Relaxed structures: KSeO2F

A uniaxial stress strained KSeO2F along [100]. Positive strain is tensile. The atoms and the rest of the lattice relaxed, so that the only stress is the imposed one.

KSeO2F (P21/m), relaxed in HSE06 (our DFT code):
{"group": "P2_1/m", "cell": {"a": 4.535, "b": 6.11, "c": 7.342, "beta": 107.48}, "sites": [["F", "2e", 0.067, 0.25, 0.9128], ["K", "2e", 0.1625, 0.25, 0.3308], ["O", "4f", 0.3524, 0.0355, 0.7016], ["Se", "2e", 0.4257, 0.25, 0.8408]]}

KSeO2F (P21/m), relaxed in r2SCAN (our DFT code):
{"group": "P2_1/m", "cell": {"a": 4.533, "b": 5.991, "c": 7.078, "beta": 107.49}, "sites": [["F", "2e", 0.1528, 0.25, 0.0888], ["K", "2e", 0.1693, 0.75, 0.3236], ["O", "4f", 0.3413, 0.5299, 0.7027], ["Se", "2e", 0.4098, 0.75, 0.8475]]}

KSeO2F (P21/m), relaxed in OFR2 (VASP):
{"group": "P2_1/m", "cell": {"a": 4.493, "b": 5.941, "c": 6.963, "beta": 107.43}, "sites": [["F", "2e", 0.1411, 0.25, 0.0882], ["K", "2e", 0.1699, 0.75, 0.3233], ["O", "4f", 0.3397, 0.5253, 0.7018], ["Se", "2e", 0.4113, 0.75, 0.851]]}

KSeO2F (P21/m), -0.8% uniaxial strain along [100], relaxed in HSE06 (our DFT code):
{"group": "P2_1/m", "cell": {"a": 4.499, "b": 6.123, "c": 7.352, "beta": 107.3}, "sites": [["F", "2e", 0.0649, 0.25, 0.9133], ["K", "2e", 0.1631, 0.25, 0.3317], ["O", "4f", 0.3524, 0.036, 0.7019], ["Se", "2e", 0.4262, 0.25, 0.8409]]}

KSeO2F (P21/m), -0.8% uniaxial strain along [100], relaxed in PBEsol (our DFT code):
{"group": "P2_1/m", "cell": {"a": 4.427, "b": 6.06, "c": 7.144, "beta": 107.85}, "sites": [["F", "2e", 0.1273, 0.25, 0.0826], ["K", "2e", 0.1683, 0.75, 0.3292], ["O", "4f", 0.3478, 0.5313, 0.7051], ["Se", "2e", 0.4188, 0.75, 0.8504]]}

KSeO2F (P21/m), -0.8% uniaxial strain along [100], relaxed in r2SCAN (our DFT code):
{"group": "P2_1/m", "cell": {"a": 4.497, "b": 6.01, "c": 7.083, "beta": 107.3}, "sites": [["F", "2e", 0.1504, 0.25, 0.0874], ["K", "2e", 0.1699, 0.75, 0.3247], ["O", "4f", 0.3415, 0.5308, 0.7033], ["Se", "2e", 0.4091, 0.75, 0.8481]]}

KSeO2F (P21/m), -0.8% uniaxial strain along [100], relaxed in OFR2 (VASP):
{"group": "P2_1/m", "cell": {"a": 4.456, "b": 5.962, "c": 6.97, "beta": 107.28}, "sites": [["F", "2e", 0.1376, 0.25, 0.0867], ["K", "2e", 0.1703, 0.75, 0.3246], ["O", "4f", 0.3404, 0.5262, 0.7026], ["Se", "2e", 0.4113, 0.75, 0.8516]]}

KSeO2F (P21/m), +0.8% uniaxial strain along [100], relaxed in HSE06 (our DFT code):
{"group": "P2_1/m", "cell": {"a": 4.572, "b": 6.095, "c": 7.336, "beta": 107.65}, "sites": [["F", "2e", 0.0692, 0.25, 0.9122], ["K", "2e", 0.1621, 0.25, 0.33], ["O", "4f", 0.3522, 0.0349, 0.7012], ["Se", "2e", 0.4251, 0.25, 0.8406]]}

KSeO2F (P21/m), +0.8% uniaxial strain along [100], relaxed in PBEsol (our DFT code):
{"group": "P2_1/m", "cell": {"a": 4.499, "b": 6.027, "c": 7.132, "beta": 108.14}, "sites": [["F", "2e", 0.1338, 0.25, 0.0845], ["K", "2e", 0.1673, 0.75, 0.3274], ["O", "4f", 0.3474, 0.5299, 0.7042], ["Se", "2e", 0.4197, 0.75, 0.8497]]}

KSeO2F (P21/m), +0.8% uniaxial strain along [100], relaxed in r2SCAN (our DFT code):
{"group": "P2_1/m", "cell": {"a": 4.569, "b": 5.972, "c": 7.073, "beta": 107.63}, "sites": [["F", "2e", 0.1559, 0.25, 0.0898], ["K", "2e", 0.1689, 0.75, 0.3225], ["O", "4f", 0.3408, 0.5292, 0.7021], ["Se", "2e", 0.4098, 0.75, 0.847]]}

KSeO2F (P21/m), +0.8% uniaxial strain along [100], relaxed in OFR2 (VASP):
{"group": "P2_1/m", "cell": {"a": 4.528, "b": 5.923, "c": 6.957, "beta": 107.6}, "sites": [["F", "2e", 0.1438, 0.25, 0.0889], ["K", "2e", 0.1693, 0.75, 0.3222], ["O", "4f", 0.3395, 0.5245, 0.7013], ["Se", "2e", 0.4117, 0.75, 0.8505]]}

KSeO2F (P21/m), +1.6% uniaxial strain along [100], relaxed in HSE06 (our DFT code):
{"group": "P2_1/m", "cell": {"a": 4.608, "b": 6.082, "c": 7.329, "beta": 107.8}, "sites": [["F", "2e", 0.0709, 0.25, 0.9116], ["K", "2e", 0.1619, 0.25, 0.3293], ["O", "4f", 0.3517, 0.0344, 0.7008], ["Se", "2e", 0.4241, 0.25, 0.8403]]}

KSeO2F (P21/m), +1.6% uniaxial strain along [100], relaxed in PBEsol (our DFT code):
{"group": "P2_1/m", "cell": {"a": 4.534, "b": 6.012, "c": 7.125, "beta": 108.29}, "sites": [["F", "2e", 0.137, 0.25, 0.0853], ["K", "2e", 0.1669, 0.75, 0.3265], ["O", "4f", 0.3471, 0.5293, 0.7038], ["Se", "2e", 0.42, 0.75, 0.8494]]}

KSeO2F (P21/m), +1.6% uniaxial strain along [100], relaxed in r2SCAN (our DFT code):
{"group": "P2_1/m", "cell": {"a": 4.606, "b": 5.954, "c": 7.068, "beta": 107.8}, "sites": [["F", "2e", 0.1586, 0.25, 0.0909], ["K", "2e", 0.1684, 0.75, 0.3215], ["O", "4f", 0.3405, 0.5284, 0.7015], ["Se", "2e", 0.4101, 0.75, 0.8464]]}

KSeO2F (P21/m), +1.6% uniaxial strain along [100], relaxed in OFR2 (VASP):
{"group": "P2_1/m", "cell": {"a": 4.564, "b": 5.903, "c": 6.951, "beta": 107.75}, "sites": [["F", "2e", 0.1467, 0.25, 0.0903], ["K", "2e", 0.1687, 0.75, 0.321], ["O", "4f", 0.3392, 0.5236, 0.7006], ["Se", "2e", 0.4121, 0.75, 0.8499]]}

KSeO2F (P21/m), +1.6% uniaxial strain along [100], other dimensions held, relaxed in HSE06 (our DFT code):
{"group": "P2_1/m", "cell": {"a": 4.608, "b": 6.109, "c": 7.353, "beta": 107.76}, "sites": [["F", "2e", 0.0717, 0.25, 0.9117], ["K", "2e", 0.1625, 0.25, 0.3295], ["O", "4f", 0.3511, 0.0353, 0.7007], ["Se", "2e", 0.4239, 0.25, 0.8396]]}

KSeO2F (P21/m), +1.6% uniaxial strain along [100], other dimensions held, relaxed in PBEsol (our DFT code):
{"group": "P2_1/m", "cell": {"a": 4.535, "b": 6.043, "c": 7.148, "beta": 108.25}, "sites": [["F", "2e", 0.1375, 0.25, 0.0847], ["K", "2e", 0.1666, 0.75, 0.3268], ["O", "4f", 0.3475, 0.5304, 0.7038], ["Se", "2e", 0.4196, 0.75, 0.8489]]}

KSeO2F (P21/m), +1.6% uniaxial strain along [100], other dimensions held, relaxed in r2SCAN (our DFT code):
{"group": "P2_1/m", "cell": {"a": 4.606, "b": 5.991, "c": 7.087, "beta": 107.74}, "sites": [["F", "2e", 0.158, 0.25, 0.0902], ["K", "2e", 0.1676, 0.75, 0.3219], ["O", "4f", 0.3418, 0.5297, 0.7017], ["Se", "2e", 0.4109, 0.75, 0.8463]]}

KSeO2F (P21/m), +1.6% uniaxial strain along [100], other dimensions held, relaxed in OFR2 (VASP):
{"group": "P2_1/m", "cell": {"a": 4.564, "b": 5.941, "c": 6.974, "beta": 107.71}, "sites": [["F", "2e", 0.1466, 0.25, 0.0894], ["K", "2e", 0.1682, 0.75, 0.3215], ["O", "4f", 0.3402, 0.525, 0.701], ["Se", "2e", 0.4124, 0.75, 0.8498]]}
